K2PdTeO (C2/m)

This crystal was built from K2PdSe2 (Immm) by replacing 50% of the Se by Te in an ordered pattern, then replacing Se by O.

How was it computed?
Structure relaxed by r2SCAN in our DFT code. Also run on that structure: the hybrid HSE06 (VASP).

Computing times, on virtual CPUs of a shared AMD EPYC server
Method | k-points | One run
r2SCAN (our DFT code) | 4×4×4 | 53 s on 1 CPU
r2SCAN+D3(BJ) (our DFT code) | 4×4×4 | 40 s on 1 CPU
HSE06 (VASP) | 2×2×2 | not given
DD-RSH-CAM (VASP) | 2×2×2 | not given
One run is the wall time to compute the 10-atom cell from scratch, at fixed geometry with those k-points, plus any analysis of its bands, orbitals and charges, which differs between methods. One run of DD-RSH-CAM (VASP) leaves out the run for its permittivity.

The cell's proportions changed by 39% as it relaxed. A machine-learned potential finds that this structure, once disturbed, distorts and gains at least 69 meV per atom. Spin-orbit coupling is left out of the properties listed below, though the crystal holds Te.

Where are the atoms?
The crystal is monoclinic (C2/m). Its primitive cell in POSCAR format:
K2PdTeO
1.0
-2.139 4.496 4.5588
2.139 -4.496 4.5588
6.6903 -0.9735 0
K Te O Pd
4 2 2 2
Direct
0.2122 0.3779 0.9425
0.3779 0.2122 0.5575
0.6221 0.7878 0.9425
0.7878 0.6221 0.5575
0.2444 0.7556 0.2015
0.7556 0.2444 0.2985
0.1434 0.8566 0.6183
0.8566 0.1434 0.8817
0 0 0.25
0 0 0.75

What is known of its stability?
At 0 K, r2SCAN finds no imaginary vibration at the zone centre, though PBEsol in our DFT code finds it unstable against strain.

What does the calculation predict?
Band gap (eV): r2SCAN gives 0.71, HSE06 gives 1.41
Formation energy (eV/atom): r2SCAN gives −0.919
Volume per atom (Å³): r2SCAN gives 25.53
Harmonic-mean electron mass (m_e): r2SCAN gives 0.629

In r2SCAN the gap is indirect; the valence edge is mainly Te p and Pd d. The hybrid DD-RSH-CAM in the program VASP disagrees on the band gap, giving 2.01 eV. The machine-learned potential MACE-MPA-0 disagrees on the volume per atom, giving 27.34 Å³. MN12-L in the program VASP has no result, as it failed a test of convergence.